Tetragonal ScTa8 from first principles

This crystal was modelled from TiNb8 (I4/mmm) by replacing Ti by Sc, then replacing Nb by Ta.

Method
r2SCAN: meta-GGA DFT (our DFT code), gave the structure
HSE06: hybrid DFT (our DFT code), relaxed for itself
PBEsol: plane-wave DFT (our DFT code), relaxed for itself
PET-OMAD-S: machine-learned potential, relaxed for itself

Computing times, on virtual CPUs of a shared AMD EPYC server
Method | k-points | One run
r2SCAN (our DFT code) | 10×10×10 | 2 min on 1 CPU
r2SCAN (VASP) | 10×10×10 | not given
PBEsol (our DFT code) | 10×10×10 | 85 s on 1 CPU
r2SCAN-L (VASP) | 10×10×10 | not given
r2SCAN+D3(BJ)+SOC (our DFT code) | 10×10×10 | 1.9 min on 4 CPUs
HSE06 (our DFT code) | 10×10×10 | 58 s on 16 CPUs
PET-OMAD-S | n/a | under 1 s on 1 CPU
One run is the wall time to compute the 9-atom cell from scratch, at fixed geometry with those k-points, plus any analysis of its bands, orbitals and charges, which differs between methods.

HSE06 tends to make a metal's bands too wide and its moments too large, so a GGA is often nearer to measurement. The density of states is a broadened average over interpolated bands, and can be 20% or more from the value at the Fermi level itself. The k-mesh alone can make changes of about 3% in the density of states, so its trend here is hardly resolved.

Structure
data_ScTa8
_symmetry_space_group_name_H-M 'I4/mmm'
_symmetry_Int_Tables_number 139
_cell_length_a 10.008
_cell_length_b 10.008
_cell_length_c 3.334
_cell_angle_alpha 90
_cell_angle_beta 90
_cell_angle_gamma 90
loop_
_atom_site_label
_atom_site_fract_x
_atom_site_fract_y
_atom_site_fract_z
Sc1 0 0 0
Ta1 0.3257 0.3257 0
Ta2 0 0.3348 0

Properties
Property | r2SCAN | HSE06 | PBEsol | PET-OMAD-S
Formation energy (eV/atom) | 0.110 | 0.108 | 0.101 | 0.083
Volume per atom (Å³) | 18.55 | 18.68 | 18.09 | 18.02
Bulk modulus (GPa) | n/a | n/a | n/a | 148
Density of states within 0.4 eV of E_F (states/eV per atom) | 1.32 | 1.11 | 1.36 | n/a

It has no band gap in r2SCAN, and the states at the Fermi level are mainly Ta d. It has none in HSE06 either.

Stability
At 0 K, PET-OMAD-S finds no imaginary vibration in a supercell of 36 atoms. In r2SCAN it is unstable against its elements.